Relaxed structures: Ga2Al3Sb5

In Ga2Al3Sb5, one Sb atom in 15 (site 1 of 5) was replaced by Ge or Sn. All runs used one cell of 30 atoms, in which the atoms and the lattice relaxed.

Ge substituting for Sb (site 1 of 5) in Ga2Al3Sb5 (Cm), 1 in 15, relaxed in r2SCAN (VASP):
30
Lattice="6.5164 3.7622 0.0008 0.0025 -7.5288 -0.0004 -2.1738 -1.255 -17.6373" pbc="T T T"
Sb 0.004 -5.018 -15.045
Sb 4.341 -5.019 -15.042
Sb 2.172 -1.261 -15.042
Ga 2.171 -6.276 -14.163
Ga -0.002 -2.513 -14.163
Ga 4.342 -2.513 -14.161
Sb -0.001 -2.508 -11.497
Sb 4.349 -2.509 -11.493
Sb 2.172 1.251 -11.497
Al 2.172 -3.766 -10.609
Al 0 -0.001 -10.602
Al 4.344 -0.001 -10.601
Sb 2.17 -3.767 -7.929
Sb 0.003 -0.002 -7.923
Sb 4.345 0.002 -7.923
Al -0.004 -5.022 -7.023
Al 4.344 -5.016 -7.023
Al 2.176 -1.26 -7.023
Sb -0.016 -5.029 -4.353
Sb 4.346 -5 -4.353
Sb 2.19 -1.267 -4.353
Al -0.002 -2.51 -3.481
Al 2.17 1.252 -3.481
Al 4.344 -2.512 -3.356
Ge 4.35 -2.508 -0.866
Sb 0.003 -2.508 -0.813
Sb 2.174 1.255 -0.812
Ga 2.316 -3.683 -0.084
Ga 6.378 -3.686 -0.08
Ga 4.345 -0.164 -0.08

Ge substituting for Sb (site 1 of 5) in Ga2Al3Sb5 (Cm), 1 in 15, relaxed in LDA (VASP):
30
Lattice="6.4504 3.7241 0.0004 0.0033 -7.4539 -0.0002 -2.151 -1.2419 -17.448" pbc="T T T"
Sb 0.005 -4.968 -14.887
Sb 4.302 -4.969 -14.886
Sb 2.152 -1.246 -14.886
Ga 2.152 -6.212 -14.021
Ga 0.001 -2.486 -14.021
Ga 4.3 -2.488 -14.018
Sb 0 -2.482 -11.389
Sb 4.306 -2.484 -11.385
Sb 2.151 1.239 -11.389
Al 2.151 -3.729 -10.503
Al 0.001 -0.001 -10.495
Al 4.301 -0.001 -10.495
Sb 2.149 -3.73 -7.848
Sb 0.004 -0.001 -7.841
Sb 4.302 0.002 -7.841
Al -0.002 -4.972 -6.945
Al 4.302 -4.965 -6.945
Al 2.155 -1.248 -6.945
Sb -0.018 -4.981 -4.298
Sb 4.303 -4.948 -4.299
Sb 2.171 -1.255 -4.299
Al -0.001 -2.485 -3.433
Al 2.148 1.24 -3.433
Al 4.301 -2.488 -3.303
Sb 0.001 -2.484 -0.785
Ge 4.303 -2.486 -0.837
Sb 2.151 1.241 -0.785
Ga 6.314 -3.651 -0.082
Ga 2.288 -3.65 -0.083
Ga 4.3 -0.163 -0.082

Sn substituting for Sb (site 1 of 5) in Ga2Al3Sb5 (Cm), 1 in 15, relaxed in r2SCAN (VASP):
30
Lattice="6.5462 3.7795 0.0017 0.0027 -7.5636 -0.0009 -2.1856 -1.2619 -17.7429" pbc="T T T"
Sb -0.004 -5.046 -15.091
Sb 2.183 -1.252 -15.087
Sb 4.373 2.515 -15.086
Ga 2.184 -6.297 -14.214
Ga 0.006 -2.526 -14.214
Ga 4.36 -2.526 -14.216
Sb 2.185 -6.302 -11.546
Sb 0.003 -2.522 -11.546
Sb 4.365 -2.524 -11.549
Al 0.001 -7.564 -10.669
Al 2.184 -3.783 -10.663
Al 4.364 -0.003 -10.667
Sb -0.004 -7.562 -7.988
Sb 2.186 -3.781 -7.983
Sb 4.363 -0.008 -7.987
Al 0.004 -5.041 -7.096
Al 2.174 -1.259 -7.096
Al 4.362 2.51 -7.095
Sb 0.004 -5.041 -4.422
Sb 2.177 -1.26 -4.423
Sb 4.362 2.514 -4.422
Al -0.002 -2.523 -3.514
Al 4.362 -2.525 -3.541
Al 2.179 1.258 -3.514
Sn 4.366 -2.523 -0.882
Sb -0.001 -2.522 -0.83
Sb 2.181 1.259 -0.829
Ga 2.215 -3.765 -0.017
Ga 6.509 -3.766 -0.012
Ga 4.361 -0.045 -0.012

Sn substituting for Sb (site 1 of 5) in Ga2Al3Sb5 (Cm), 1 in 15, relaxed in LDA (VASP):
30
Lattice="6.4802 3.7413 0.0008 0.0035 -7.4887 -0.0004 -2.1617 -1.2481 -17.5429" pbc="T T T"
Sb -0.005 -4.997 -14.924
Sb 2.162 -1.238 -14.923
Sb 4.33 2.489 -14.922
Ga 2.163 -6.233 -14.065
Ga 0.008 -2.501 -14.065
Ga 4.313 -2.503 -14.069
Sb 2.166 -6.238 -11.431
Sb 0.005 -2.496 -11.431
Sb 4.322 -2.498 -11.436
Al 0.003 -7.488 -10.558
Al 4.322 -0.003 -10.557
Al 2.164 -3.745 -10.549
Sb -0.002 -7.486 -7.901
Sb 2.166 -3.743 -7.894
Sb 4.321 -0.008 -7.9
Al 0.005 -4.991 -7.012
Al 2.153 -1.245 -7.013
Al 4.319 2.485 -7.013
Sb 0.003 -4.992 -4.363
Sb 2.158 -1.248 -4.364
Sb 4.319 2.491 -4.364
Al -0.001 -2.497 -3.464
Al 4.319 -2.5 -3.48
Al 2.158 1.246 -3.463
Sb 0.001 -2.497 -0.802
Sn 4.322 -2.498 -0.849
Sb 2.159 1.247 -0.802
Ga 2.193 -3.727 -0.017
Ga 6.446 -3.729 -0.016
Ga 4.318 -0.044 -0.016
